Relaxed structures: HfZr3Ti4N4

In HfZr3Ti4N4, one N atom in 8 (next to 5 Ti and 1 Zr) was replaced by C or O. All runs used one cell of 24 atoms, in which the atoms and the lattice relaxed.

HfZr3Ti4N4 (Pm), relaxed in r2SCAN:
{"group": "Pm", "cell": {"a": 5.165, "b": 3.162, "c": 10.375, "beta": 92.34}, "sites": [["Hf", "1a", 0.7187, 0, 0.1521], ["N", "1a", 0.9811, 0, 0.988], ["N", "1a", 0.9872, 0, 0.5099], ["N", "1b", 0.5126, 0.5, 0.7379], ["N", "1b", 0.519, 0.5, 0.2588], ["Ti", "1a", 0.6995, 0, 0.6476], ["Ti", "1b", 0.1984, 0.5, 0.6007], ["Ti", "1b", 0.7903, 0.5, 0.8951], ["Ti", "1b", 0.8002, 0.5, 0.4096], ["Zr", "1a", 0.2879, 0, 0.8431], ["Zr", "1a", 0.2919, 0, 0.3602], ["Zr", "1b", 0.2133, 0.5, 0.097]]}

HfZr3Ti4N4 (Pm), relaxed in PBEsol:
{"group": "Pm", "cell": {"a": 5.127, "b": 3.139, "c": 10.298, "beta": 92.41}, "sites": [["Hf", "1a", 0.7188, 0, 0.1522], ["N", "1a", 0.9819, 0, 0.9881], ["N", "1a", 0.9883, 0, 0.5097], ["N", "1b", 0.5121, 0.5, 0.7382], ["N", "1b", 0.5173, 0.5, 0.2588], ["Ti", "1a", 0.7005, 0, 0.6473], ["Ti", "1b", 0.1981, 0.5, 0.601], ["Ti", "1b", 0.7902, 0.5, 0.8945], ["Ti", "1b", 0.799, 0.5, 0.4101], ["Zr", "1a", 0.2886, 0, 0.8428], ["Zr", "1a", 0.2925, 0, 0.3603], ["Zr", "1b", 0.2127, 0.5, 0.0969]]}

HfZr3Ti4N4 (Pm), relaxed in HSE06:
{"group": "Pm", "cell": {"a": 5.148, "b": 3.145, "c": 10.331, "beta": 92.44}, "sites": [["Hf", "1a", 0.7188, 0, 0.1523], ["N", "1a", 0.9823, 0, 0.9873], ["N", "1a", 0.9866, 0, 0.5101], ["N", "1b", 0.513, 0.5, 0.7374], ["N", "1b", 0.5177, 0.5, 0.2595], ["Ti", "1a", 0.6974, 0, 0.6477], ["Ti", "1b", 0.1964, 0.5, 0.6006], ["Ti", "1b", 0.7926, 0.5, 0.8951], ["Ti", "1b", 0.8002, 0.5, 0.4101], ["Zr", "1a", 0.2896, 0, 0.843], ["Zr", "1a", 0.292, 0, 0.3603], ["Zr", "1b", 0.2133, 0.5, 0.0968]]}

C substituting for N (next to 5 Ti and 1 Zr) in HfZr3Ti4N4 (Pm), 1 in 8, relaxed in r2SCAN:
24
Lattice="-5.1862 3.1796 -0.1099 5.1862 3.1796 0.1099 -0.2192 -3.1796 -10.3521" pbc="T T T"
Zr -1.289 -1.592 -9.358
Zr -1.289 1.592 -9.358
Hf -3.894 0 -8.889
Hf 1.287 0 -8.754
N -2.857 1.572 -7.736
N 2.33 1.607 -7.626
Zr -1.685 0 -6.653
Zr -1.682 3.18 -6.645
Ti -4.297 1.65 -6.224
Ti 0.889 1.53 -6.114
N -0.053 0 -5.074
C -0.031 3.18 -5.069
Ti -1.098 1.528 -4.129
Ti 4.088 1.652 -4.019
Ti 1.501 0 -3.623
Ti 1.512 3.18 -3.613
N -2.716 1.611 -2.765
N 2.47 1.568 -2.655
Zr -1.532 3.18 -1.638
Zr 3.647 3.18 -1.529
Ti 1.045 1.597 -1.08
Ti 1.045 4.762 -1.08
N -5.087 3.18 -0.24
N 0.097 3.18 -0.112

C substituting for N (next to 5 Ti and 1 Zr) in HfZr3Ti4N4 (Pm), 1 in 8, relaxed in PBEsol:
24
Lattice="-5.1498 3.1543 -0.1109 5.1498 3.1543 0.1109 -0.2214 -3.1543 -10.274" pbc="T T T"
Zr -1.276 -1.578 -9.286
Zr -1.276 1.578 -9.286
Hf -3.868 0 -8.82
Hf 1.279 0 -8.694
N -2.83 1.563 -7.68
N 2.32 1.591 -7.569
Zr -1.677 0 -6.596
Zr -1.676 3.154 -6.596
Ti -4.263 1.627 -6.176
Ti 0.886 1.528 -6.065
N -0.056 0 -5.038
C -0.042 3.154 -5.034
Ti -1.089 1.526 -4.092
Ti 4.06 1.628 -3.981
Ti 1.484 0 -3.599
Ti 1.495 3.154 -3.588
N -2.696 1.593 -2.741
N 2.454 1.561 -2.63
Zr -1.53 3.154 -1.629
Zr 3.612 3.154 -1.515
Ti 1.036 1.581 -1.079
Ti 1.036 4.728 -1.079
N -5.058 3.154 -0.237
N 0.091 3.154 -0.114

C substituting for N (next to 5 Ti and 1 Zr) in HfZr3Ti4N4 (Pm), 1 in 8, relaxed in HSE06:
24
Lattice="-5.1627 3.1643 -0.1144 5.1627 3.1643 0.1144 -0.2281 -3.1643 -10.3135" pbc="T T T"
Zr -1.3 -1.585 -9.336
Zr -1.3 1.585 -9.336
Hf -3.892 0 -8.855
Hf 1.261 0 -8.704
N -2.845 1.563 -7.7
N 2.317 1.601 -7.586
Zr -1.68 0 -6.637
Zr -1.676 3.164 -6.622
Ti -4.278 1.655 -6.194
Ti 0.885 1.509 -6.08
N -0.059 0 -5.054
C -0.031 3.164 -5.05
Ti -1.09 1.507 -4.118
Ti 4.073 1.658 -4.003
Ti 1.496 0 -3.602
Ti 1.503 3.164 -3.593
N -2.707 1.607 -2.763
N 2.456 1.557 -2.649
Zr -1.524 3.164 -1.641
Zr 3.629 3.164 -1.529
Ti 1.034 1.593 -1.07
Ti 1.034 4.736 -1.07
N -5.068 3.164 -0.255
N 0.092 3.164 -0.116

O substituting for N (next to 5 Ti and 1 Zr) in HfZr3Ti4N4 (Pm), 1 in 8, relaxed in r2SCAN:
24
Lattice="-5.1831 3.1583 -0.1093 5.1831 3.1583 0.1093 -0.2181 -3.1583 -10.3503" pbc="T T T"
Zr -1.284 -1.58 -9.35
Zr -1.284 1.58 -9.35
Hf -3.893 0 -8.866
Hf 1.291 0 -8.767
N -2.848 1.585 -7.733
N 2.335 1.573 -7.624
Zr -1.673 0 -6.634
Zr -1.675 3.158 -6.637
Ti -4.285 1.599 -6.229
Ti 0.898 1.56 -6.119
N -0.041 0 -5.072
O -0.039 3.158 -5.073
Ti -1.115 1.557 -4.131
Ti 4.068 1.602 -4.022
Ti 1.504 0 -3.638
Ti 1.505 3.158 -3.626
N -2.714 1.574 -2.762
N 2.469 1.584 -2.653
Zr -1.543 3.158 -1.645
Zr 3.64 3.158 -1.524
Ti 1.048 1.58 -1.076
Ti 1.048 4.737 -1.076
N -5.084 3.158 -0.228
N 0.091 3.158 -0.126

O substituting for N (next to 5 Ti and 1 Zr) in HfZr3Ti4N4 (Pm), 1 in 8, relaxed in PBEsol:
24
Lattice="-5.1454 3.1348 -0.1098 5.1454 3.1348 0.1098 -0.2193 -3.1348 -10.2677" pbc="T T T"
Zr -1.271 -1.568 -9.274
Zr -1.271 1.568 -9.274
Hf -3.863 0 -8.798
Hf 1.282 0 -8.699
N -2.823 1.573 -7.67
N 2.323 1.562 -7.56
Zr -1.668 0 -6.576
Zr -1.671 3.135 -6.582
Ti -4.254 1.583 -6.177
Ti 0.892 1.552 -6.067
N -0.047 0 -5.034
O -0.045 3.135 -5.034
Ti -1.101 1.55 -4.093
Ti 4.045 1.585 -3.983
Ti 1.487 0 -3.611
Ti 1.49 3.135 -3.6
N -2.692 1.563 -2.741
N 2.454 1.572 -2.631
Zr -1.539 3.135 -1.632
Zr 3.607 3.135 -1.511
Ti 1.036 1.568 -1.079
Ti 1.036 4.701 -1.079
N -5.052 3.135 -0.227
N 0.086 3.135 -0.125

O substituting for N (next to 5 Ti and 1 Zr) in HfZr3Ti4N4 (Pm), 1 in 8, relaxed in HSE06:
24
Lattice="-5.1633 3.1401 -0.1155 5.1633 3.1401 0.1155 -0.2305 -3.1401 -10.3108" pbc="T T T"
Zr -1.295 -1.571 -9.323
Zr -1.295 1.571 -9.323
Hf -3.895 0 -8.833
Hf 1.268 0 -8.726
N -2.843 1.576 -7.699
N 2.321 1.565 -7.584
Zr -1.676 0 -6.612
Zr -1.678 3.14 -6.613
Ti -4.277 1.597 -6.204
Ti 0.886 1.544 -6.088
N -0.046 0 -5.053
O -0.041 3.14 -5.053
Ti -1.106 1.54 -4.119
Ti 4.057 1.6 -4.004
Ti 1.505 0 -3.621
Ti 1.507 3.14 -3.607
N -2.707 1.566 -2.76
N 2.456 1.574 -2.645
Zr -1.546 3.14 -1.645
Zr 3.619 3.14 -1.517
Ti 1.036 1.573 -1.067
Ti 1.036 4.707 -1.067
N -5.071 3.14 -0.242
N 0.082 3.14 -0.133
